Relaxed structures: Al3GaSb2As2

Biaxial strain was applied to Al3GaSb2As2 in the (001) plane. Positive strain is tensile. The atoms and the rest of the lattice relaxed, so that the only stress is the imposed one.

Al3GaSb2As2 (Fmm2), -0.8% biaxial strain in the (001) plane, relaxed in PBE (VASP):
{"group": "Fmm2", "cell": {"a": 8.384, "b": 8.399, "c": 12.068}, "sites": [["Al", "4a", 0, 0, 0.489], ["Al", "8b", 0.25, 0.25, 0.2594], ["As", "8c", 0, 0.2496, 0.8746], ["Ga", "4a", 0, 0, 0.993], ["Sb", "8d", 0.2484, 0, 0.625]]}

Al3GaSb2As2 (Fmm2), +0.8% biaxial strain in the (001) plane, relaxed in PBE (VASP):
{"group": "Fmm2", "cell": {"a": 8.519, "b": 8.534, "c": 11.893}, "sites": [["Al", "4a", 0, 0, 0.511], ["Al", "8b", 0.25, 0.25, 0.2406], ["As", "8c", 0, 0.2497, 0.1255], ["Ga", "4a", 0, 0, 0.007], ["Sb", "8d", 0.2486, 0, 0.3749]]}

Al3GaSb2As2 (Fmm2), +1.6% biaxial strain in the (001) plane, relaxed in PBE (VASP):
{"group": "Fmm2", "cell": {"a": 8.587, "b": 8.602, "c": 11.804}, "sites": [["Al", "4a", 0, 0, 0.511], ["Al", "8b", 0.25, 0.25, 0.2406], ["As", "8c", 0, 0.2497, 0.1256], ["Ga", "4a", 0, 0, 0.0069], ["Sb", "8d", 0.2486, 0, 0.3748]]}

Al3GaSb2As2 (Fmm2), +1.6% biaxial strain in the (001) plane, other dimensions held, relaxed in PBE (VASP):
{"group": "Fmm2", "cell": {"a": 8.587, "b": 8.602, "c": 11.986}, "sites": [["Al", "4a", 0, 0, 0.5108], ["Al", "8b", 0.25, 0.25, 0.2408], ["As", "8c", 0, 0.2499, 0.1256], ["Ga", "4a", 0, 0, 0.0068], ["Sb", "8d", 0.2485, 0, 0.3748]]}
